Relaxed structures: Zr5Al2C3

The amount of Ta in Zr5Al2C3 was varied, by putting it in place of one Zr atom (site 1 of 3) in cells of 30 and 10 atoms. In each cell the atoms and the lattice relaxed.

Ta substituting for Zr (site 1 of 3) in Zr5Al2C3 (R-3m), 6.67% Ta, relaxed in PBEsol:
{"group": "C2/m", "cell": {"a": 5.694, "b": 9.862, "c": 17.179, "beta": 96.34}, "sites": [["Al", "4i", 0.0953, 0.5, 0.7873], ["Al", "8j", 0.096, 0.1665, 0.7879], ["C", "2a", 0, 0, 0], ["C", "4g", 0, 0.3333, 0], ["C", "4i", 0.147, 0, 0.4211], ["C", "8j", 0.137, 0.3366, 0.4212], ["Ta", "2d", 0, 0.5, 0.5], ["Zr", "4h", 0, 0.1667, 0.5], ["Zr", "4i", 0.1911, 0.5, 0.0736], ["Zr", "4i", 0.2148, 0, 0.6486], ["Zr", "8j", 0.1912, 0.1667, 0.0736], ["Zr", "8j", 0.2171, 0.3326, 0.6487]]}

Ta substituting for Zr (site 1 of 3) in Zr5Al2C3 (R-3m), 20% Ta, relaxed in PBEsol:
10
Lattice="-1.6329 0 -2.8283 -3.2658 0 0 -1.6329 16.9228 -0.9428" pbc="T T T"
C -4.899 7.202 -2.828
Zr -4.899 10.925 -2.828
Zr -4.899 15.66 -2.828
Al -3.266 3.63 -1.886
Ta -3.266 8.461 -1.886
Al -3.266 13.293 -1.886
Zr -1.633 1.263 -0.943
Zr -1.633 5.998 -0.943
C -1.633 9.72 -0.943
C 0 0 0
